Relaxed structures: PuS

In PuS, one S atom in 16 was replaced by N, P or Se. All runs used one cell of 32 atoms, in which the atoms and the lattice relaxed.

PuS (Fm-3m), spin-polarized, relaxed in PBEsol:
{"group": "Fm-3m", "cell": {"a": 5.507}, "sites": [["Pu", "4a", 0, 0, 0], ["S", "4b", 0, 0, 0.5]]}

N substituting for S in PuS (Fm-3m), 1 in 16, spin-polarized, relaxed in PBEsol:
{"group": "Im-3m", "cell": {"a": 10.942}, "sites": [["N", "2a", 0, 0, 0], ["Pu", "8c", 0.25, 0.25, 0.25], ["Pu", "12d", 0, 0.25, 0.5], ["Pu", "12e", 0, 0, 0.2306], ["S", "6b", 0, 0, 0.5], ["S", "24h", 0, 0.25, 0.25]]}

N substituting for S in PuS (Fm-3m), 1 in 16, spin-polarized, relaxed in r2SCAN:
{"group": "Im-3m", "cell": {"a": 11.252}, "sites": [["N", "2a", 0, 0, 0], ["Pu", "8c", 0.25, 0.25, 0.25], ["Pu", "12d", 0, 0.25, 0.5], ["Pu", "12e", 0, 0, 0.2321], ["S", "6b", 0, 0, 0.5], ["S", "24h", 0, 0.2501, 0.2501]]}

P substituting for S in PuS (Fm-3m), 1 in 16, spin-polarized, relaxed in PBEsol:
{"group": "Im-3m", "cell": {"a": 11.029}, "sites": [["P", "2a", 0, 0, 0], ["Pu", "8c", 0.25, 0.25, 0.25], ["Pu", "12d", 0, 0.25, 0.5], ["Pu", "12e", 0, 0, 0.2503], ["S", "6b", 0, 0, 0.5], ["S", "24h", 0, 0.2501, 0.2501]]}

P substituting for S in PuS (Fm-3m), 1 in 16, spin-polarized, relaxed in r2SCAN:
{"group": "Im-3m", "cell": {"a": 11.35}, "sites": [["P", "2a", 0, 0, 0], ["Pu", "8c", 0.25, 0.25, 0.25], ["Pu", "12d", 0, 0.25, 0.5], ["Pu", "12e", 0, 0, 0.2493], ["S", "6b", 0, 0, 0.5], ["S", "24h", 0, 0.2501, 0.2501]]}

Se substituting for S in PuS (Fm-3m), 1 in 16, spin-polarized, relaxed in PBEsol:
{"group": "Im-3m", "cell": {"a": 11.05}, "sites": [["Pu", "8c", 0.25, 0.25, 0.25], ["Pu", "12d", 0, 0.25, 0.5], ["Pu", "12e", 0, 0, 0.2555], ["S", "6b", 0, 0, 0.5], ["S", "24h", 0, 0.25, 0.25], ["Se", "2a", 0, 0, 0]]}

Se substituting for S in PuS (Fm-3m), 1 in 16, spin-polarized, relaxed in r2SCAN:
{"group": "Im-3m", "cell": {"a": 11.369}, "sites": [["Pu", "8c", 0.25, 0.25, 0.25], ["Pu", "12d", 0, 0.25, 0.5], ["Pu", "12e", 0, 0, 0.2547], ["S", "6b", 0, 0, 0.5], ["S", "24h", 0, 0.2501, 0.2501], ["Se", "2a", 0, 0, 0]]}
